Crystal record: Sr3NbV2O9 (P1)

The starting structure is that of Ba3Cr2WO9 (P63/mmc), with Cr replaced by V, W replaced by Nb, and Ba replaced by Sr.

Method
VASP relaxed the atoms and the lattice in PBE+U, with PBE PAW potentials (O, V_pv, Sr_sv, Nb_pv), a 520 eV cutoff, Gaussian smearing of 0.05 eV, U = 3.25 eV on V d and 5×5×2 k-points along the computed cell's own vectors. The spins are collinear and spin–orbit coupling is left out, so no moment has an orbital part. An atom's moment is the part within a sphere round it, so the atoms' moments needn't add up to the cell's. In a test, such moments on V to Ni lay typically 0.2 to 0.4 μB from measured ordered moments. In a test, a search of spin orders like the one below ended with antiparallel spins for three in four known antiferromagnets, and with parallel ones for seven in eight ferromagnets.

Computing times, on virtual CPUs of a shared Intel Xeon server
Method | k-points | Work | Runs | Total CPU time
PBE+U (VASP) | 5×5×2 | 1 cell of 30 atoms, relaxed | 39 | 72 h
A total includes any relaxation, mostly from another method's geometry, and further runs for band edges, spin states, other properties or references, whose cells and meshes can differ.

The relaxed crystal lies within 0.1 Å of the higher symmetry Cc. In a test of crystals so near a higher symmetry, about one in twenty had stopped over 1 meV per atom short of its minimum. The PBE+U formation energy is against the pure elements, each relaxed by the same method but with no U on V. It includes the fitted corrections of Wang et al. (2021) that the Materials Project uses: −0.687 eV for each O and −1.700 eV for each V. In a test on known compounds, such values lay typically 0.05 eV per atom from measured enthalpies, and over 0.18 in one case of ten. It doesn't show whether the crystal is stable against other compounds.

Results
Net spin moment of the 30-atom cell: PBE+U gives 6.00 μB
Formation energy: PBE+U gives −3.049 eV/atom
Volume: PBE+U gives 13.06 Å³ per atom

In PBE+U the state given has parallel spins, and a gap at the computed k-points. Its spins started with sizes of 3 μB on V and 0.6 μB on Nb. The crystal was first relaxed from a start with parallel spins, and two other patterns of signs were then tried at that geometry. The first state was taken further. The nearest other had antiparallel spins that cancel, and lay 134 meV per atom of V above it. An order that wasn't tried may lie lower. While the symmetry was kept, the lowest of these states had partly filled d levels and no gap. So it was relaxed again with no symmetry, which lets the d orbitals fill otherwise. That lowered it by 29 meV per atom, and gave the structure and values here. The orders weren't compared again. Any distortions of under 0.02 Å were then averaged out. The crystal started in the space group P63/mmc and ended in P1. That change may belong to this one state at 0 K, and need not be seen in a sample.

Structure
The crystal is triclinic (P1). Its 30-atom cell in extended XYZ format, in Å:
30
Lattice="5.6723 0.011 0.0496 -2.8266 4.8958 -0.1021 0.1246 -0.2242 14.0993" pbc="T T T"
O 0.108 4.556 10.754
O -1.271 2.322 10.536
O 1.382 2.272 10.351
O 2.906 0.057 3.351
O 4.246 2.346 3.537
O 1.62 2.335 3.757
O 2.677 3.483 1.333
O 1.514 0.463 5.796
O 4.336 0.481 5.691
O 4.122 1.002 0.814
O 1.231 1.021 1.204
O 0.288 1.275 12.688
O 1.752 3.689 12.8
O -1.123 3.699 13.168
O 2.98 2.939 6.173
O -1.435 4.238 8.328
O -0.049 1.724 7.812
O 1.419 4.218 8.21
V 2.93 1.472 4.795
V 0.161 2.989 11.793
V 2.845 1.674 2.221
V 0.032 3.164 9.218
Sr 2.894 4.687 10.537
Sr 0.091 -0.037 3.54
Sr 2.987 1.424 12.647
Sr 2.908 1.553 8.489
Sr -0.024 3.28 1.384
Sr 0.042 3.14 5.545
Nb 2.906 4.792 7.014
Nb 5.671 0.011 0.066

Spin moments in μB, in the same order of atoms:
PBE+U: −0.04 −0.01 −0.01 −0.01 −0.01 −0.04 0.00 0.01 −0.02 0.00 0.00 −0.02 0.01 0.00 0.00 0.00 0.00 0.00 1.10 1.10 1.73 1.73 0.00 0.00 0.00 0.00 0.00 0.00 0.07 0.07